Relaxed structures: InGa5Al2Se8

In InGa5Al2Se8, every Se atom was replaced by S or Te. Each began in the structure of InGa5Al2Se8, and the atoms and the lattice relaxed within its symmetry.

InGa5Al2Se8 (P3m1), relaxed in LDA (SIESTA):
{"group": "P3m1", "cell": {"a": 3.757, "c": 31.523}, "sites": [["Al", "1b", "1/3", "2/3", 0.5375], ["Al", "1c", "2/3", "1/3", 0.2886], ["Ga", "1a", 0, 0, 0.7958], ["Ga", "1b", "1/3", "2/3", 0.0418], ["Ga", "1b", "1/3", "2/3", 0.4594], ["Ga", "1b", "1/3", "2/3", 0.9654], ["Ga", "1c", "2/3", "1/3", 0.2104], ["In", "1a", 0, 0, 0.7141], ["Se", "1a", 0, 0, 0.0788], ["Se", "1a", 0, 0, 0.9281], ["Se", "1b", "1/3", "2/3", 0.173], ["Se", "1b", "1/3", "2/3", 0.3247], ["Se", "1b", "1/3", "2/3", 0.669], ["Se", "1b", "1/3", "2/3", 0.833], ["Se", "1c", "2/3", "1/3", 0.4218], ["Se", "1c", "2/3", "1/3", 0.5736]]}

InGa5Al2S8 (P3m1), relaxed in LDA (SIESTA):
{"group": "P3m1", "cell": {"a": 3.57, "c": 30.526}, "sites": [["Al", "1b", "1/3", "2/3", 0.5388], ["Al", "1c", "2/3", "1/3", 0.2903], ["Ga", "1a", 0, 0, 0.7973], ["Ga", "1b", "1/3", "2/3", 0.0434], ["Ga", "1b", "1/3", "2/3", 0.4578], ["Ga", "1b", "1/3", "2/3", 0.9643], ["Ga", "1c", "2/3", "1/3", 0.2092], ["In", "1a", 0, 0, 0.7128], ["S", "1a", 0, 0, 0.0789], ["S", "1a", 0, 0, 0.9284], ["S", "1b", "1/3", "2/3", 0.173], ["S", "1b", "1/3", "2/3", 0.3246], ["S", "1b", "1/3", "2/3", 0.6684], ["S", "1b", "1/3", "2/3", 0.833], ["S", "1c", "2/3", "1/3", 0.4216], ["S", "1c", "2/3", "1/3", 0.5732]]}

InGa5Al2Te8 (P3m1), relaxed in LDA (SIESTA):
{"group": "P3m1", "cell": {"a": 4.065, "c": 33.066}, "sites": [["Al", "1b", "1/3", "2/3", 0.5355], ["Al", "1c", "2/3", "1/3", 0.2859], ["Ga", "1a", 0, 0, 0.7938], ["Ga", "1b", "1/3", "2/3", 0.0399], ["Ga", "1b", "1/3", "2/3", 0.4613], ["Ga", "1b", "1/3", "2/3", 0.9672], ["Ga", "1c", "2/3", "1/3", 0.2117], ["In", "1a", 0, 0, 0.716], ["Te", "1a", 0, 0, 0.078], ["Te", "1a", 0, 0, 0.9289], ["Te", "1b", "1/3", "2/3", 0.1733], ["Te", "1b", "1/3", "2/3", 0.3241], ["Te", "1b", "1/3", "2/3", 0.6706], ["Te", "1b", "1/3", "2/3", 0.8322], ["Te", "1c", "2/3", "1/3", 0.4228], ["Te", "1c", "2/3", "1/3", 0.5738]]}

InGa5Al2S8 (P3m1), held on the lattice of InGa5Al2Se8, relaxed in PBE+D3(BJ) (VASP):
{"group": "P3m1", "cell": {"a": 3.79, "c": 32.209}, "sites": [["Al", "1b", "1/3", "2/3", 0.5397], ["Al", "1c", "2/3", "1/3", 0.2932], ["Ga", "1a", 0, 0, 0.7931], ["Ga", "1b", "1/3", "2/3", 0.0383], ["Ga", "1b", "1/3", "2/3", 0.4618], ["Ga", "1b", "1/3", "2/3", 0.9616], ["Ga", "1c", "2/3", "1/3", 0.2153], ["In", "1a", 0, 0, 0.711], ["S", "1a", 0, 0, 0.0692], ["S", "1a", 0, 0, 0.9302], ["S", "1b", "1/3", "2/3", 0.1835], ["S", "1b", "1/3", "2/3", 0.3225], ["S", "1b", "1/3", "2/3", 0.6722], ["S", "1b", "1/3", "2/3", 0.8244], ["S", "1c", "2/3", "1/3", 0.4302], ["S", "1c", "2/3", "1/3", 0.5688]]}

InGa5Al2S8 (P3m1), held on the lattice of InGa5Al2Se8, relaxed in LDA (SIESTA):
{"group": "P3m1", "cell": {"a": 3.757, "c": 31.526}, "sites": [["Al", "1b", "1/3", "2/3", 0.5394], ["Al", "1c", "2/3", "1/3", 0.2917], ["Ga", "1a", 0, 0, 0.7962], ["Ga", "1b", "1/3", "2/3", 0.0384], ["Ga", "1b", "1/3", "2/3", 0.4604], ["Ga", "1b", "1/3", "2/3", 0.9612], ["Ga", "1c", "2/3", "1/3", 0.2127], ["In", "1a", 0, 0, 0.7135], ["S", "1a", 0, 0, 0.0703], ["S", "1a", 0, 0, 0.9289], ["S", "1b", "1/3", "2/3", 0.18], ["S", "1b", "1/3", "2/3", 0.3224], ["S", "1b", "1/3", "2/3", 0.6736], ["S", "1b", "1/3", "2/3", 0.8284], ["S", "1c", "2/3", "1/3", 0.4278], ["S", "1c", "2/3", "1/3", 0.57]]}
